KNaCdSnS4 (I-4)

The starting structure is a calculated one from the Open Quantum Materials Database.

Method
We optimised the atoms and lattice with plane-wave HSE06 in our DFT code, keeping the symmetry. For comparison we relaxed it with r2SCAN (our DFT code), the hybrid revPBE0+SOC (our DFT code) and the machine-learned potential PET-OMAD-S.

Computing times, on virtual CPUs of a shared AMD EPYC server
Method | k-points | One run
HSE06 (our DFT code) | 5×5×5 | 53 s on 4 CPUs
r2SCAN (our DFT code) | 5×5×5 | 53 s on 1 CPU
MS0 (VASP) | 5×5×5 | not given
SCAN (VASP) | 5×5×5 | not given
revPBE0+SOC (our DFT code) | 3×3×3 | 5.4 min on 2 CPUs
PET-OMAD-S | n/a | under 1 s on 1 CPU
One run is the wall time to compute the 8-atom cell from scratch, at fixed geometry with those k-points, plus any analysis of its bands, orbitals and charges, which differs between methods. Semilocal runs correct the energies, forces and stresses of revPBE0+SOC (our DFT code) for a coarse k-mesh, and a single run's time leaves them out.

The formation energy's elemental references include the S8 molecule. revPBE0 is a global hybrid on revPBE. revPBE0 typically makes a semiconductor's gap 0.6 eV too wide.

Structure
data_KNaCdSnS4
_symmetry_space_group_name_H-M 'I-4'
_symmetry_Int_Tables_number 82
_cell_length_a 6.952
_cell_length_b 6.952
_cell_length_c 9.078
_cell_angle_alpha 90
_cell_angle_beta 90
_cell_angle_gamma 90
loop_
_atom_site_label
_atom_site_fract_x
_atom_site_fract_y
_atom_site_fract_z
Na1 0.5 0 0.25
S1 0.2828 0.3099 0.1434
K1 0 0 0
Cd1 0 0.5 0.25
Sn1 0 0 0.5

K has 4 S at 3.19 Å; Na has 4 S at 2.80 Å; Cd has 4 S at 2.56 Å.

Properties
Property | Method and value
Band gap (eV) | HSE06 gives 3.07, r2SCAN gives 2.47, revPBE0+SOC gives 3.83
Formation energy (eV/atom) | HSE06 gives −0.942, r2SCAN gives −1.022, PET-OMAD-S gives −0.834
Volume per atom (Å³) | HSE06 gives 27.42, r2SCAN gives 26.77, revPBE0+SOC gives 28.44, PET-OMAD-S gives 26.43
Bulk modulus (GPa) | PET-OMAD-S gives 27
Harmonic-mean electron mass (m_e) | r2SCAN gives 0.316
Harmonic-mean hole mass (m_e) | r2SCAN gives 0.95

In HSE06 the gap is direct.

Stability
At 0 K, HSE06 finds no imaginary vibration at the zone centre, though local-orbital vdW-DF-cx in the program SIESTA finds a vibration that is very soft or unstable.